Computed properties of Fe6PtPdNi4 (P4mm)

The starting structure is that of NiFe (P4/mmm), with 1/6 of the Ni replaced by Pd and 1/6 of the Ni replaced by Pt in one ordered arrangement.

How was it computed?
The geometry is from PBEsol (our DFT code, 420 eV cutoff) under symmetry constraints. Values from the machine-learned potential PET-OMat-S follow a separate relaxation.

Computing times, on virtual CPUs of a shared AMD EPYC server
Method | k-points | One run
PBEsol (our DFT code) | 12×12×2 | 3.7 min on 4 CPUs
r2SCAN (VASP) | 12×12×2 | not given
mBEEF (VASP) | 12×12×2 | not given
HSE06 (our DFT code) | 11×11×2 | 3.7 min on 16 CPUs
HSEsol (our DFT code) | 11×11×2 | 2.3 min on 16 CPUs
PET-OMat-S | n/a | under 1 s on 1 CPU
One run is the wall time to compute the 12-atom cell from scratch, at fixed geometry with those k-points, plus any analysis of its bands, orbitals and charges, which differs between methods.

The density of states is a broadened average over interpolated bands, and can be 20% or more from the value at the Fermi level itself. Bulk Fe6PtPdNi4 was computed with parallel spins. At its relaxed geometry under PBEsol, the lower of two antiparallel starts ends within 15 meV per magnetic atom, so the true order is left open. The k-mesh alone can make changes of about 3% in the density of states, so its trend here is hardly resolved.

Where are the atoms?
data_Fe6PtPdNi4
_symmetry_space_group_name_H-M 'P4mm'
_symmetry_Int_Tables_number 99
_cell_length_a 2.565
_cell_length_b 2.565
_cell_length_c 21.329
_cell_angle_alpha 90
_cell_angle_beta 90
_cell_angle_gamma 90
loop_
_atom_site_label
_atom_site_fract_x
_atom_site_fract_y
_atom_site_fract_z
Fe1 0 0 0.0112
Fe2 0 0 0.1703
Fe3 0 0 0.3294
Fe4 0 0 0.4886
Fe5 0 0 0.6707
Fe6 0 0 0.8298
Ni1 0.5 0.5 0.0906
Ni2 0.5 0.5 0.2498
Ni3 0.5 0.5 0.4089
Ni4 0.5 0.5 0.7504
Pd1 0.5 0.5 0.9206
Pt1 0.5 0.5 0.5796

What does the calculation predict?
Formation energy (eV/atom): PBEsol gives −0.040, PET-OMat-S gives −0.064
Bulk modulus (GPa): PBEsol gives 217, PET-OMat-S gives 162
Density of states within 0.4 eV of E_F (states/eV per atom): PBEsol gives 0.80
Shear modulus (GPa): PBEsol gives 106, PET-OMat-S gives 87

The hybrid HSE06 in our DFT code disagrees on the density of states within 0.4 eV of E_F, giving 0.41 states/eV per atom. The hybrid HSEsol in our DFT code disagrees on the density of states within 0.4 eV of E_F, giving 0.43 states/eV per atom. The force field EAM has no result, as it relaxes the crystal to another structure.

What is known of its stability?
At 0 K, PET-OMat-S finds no imaginary vibration at the zone centre.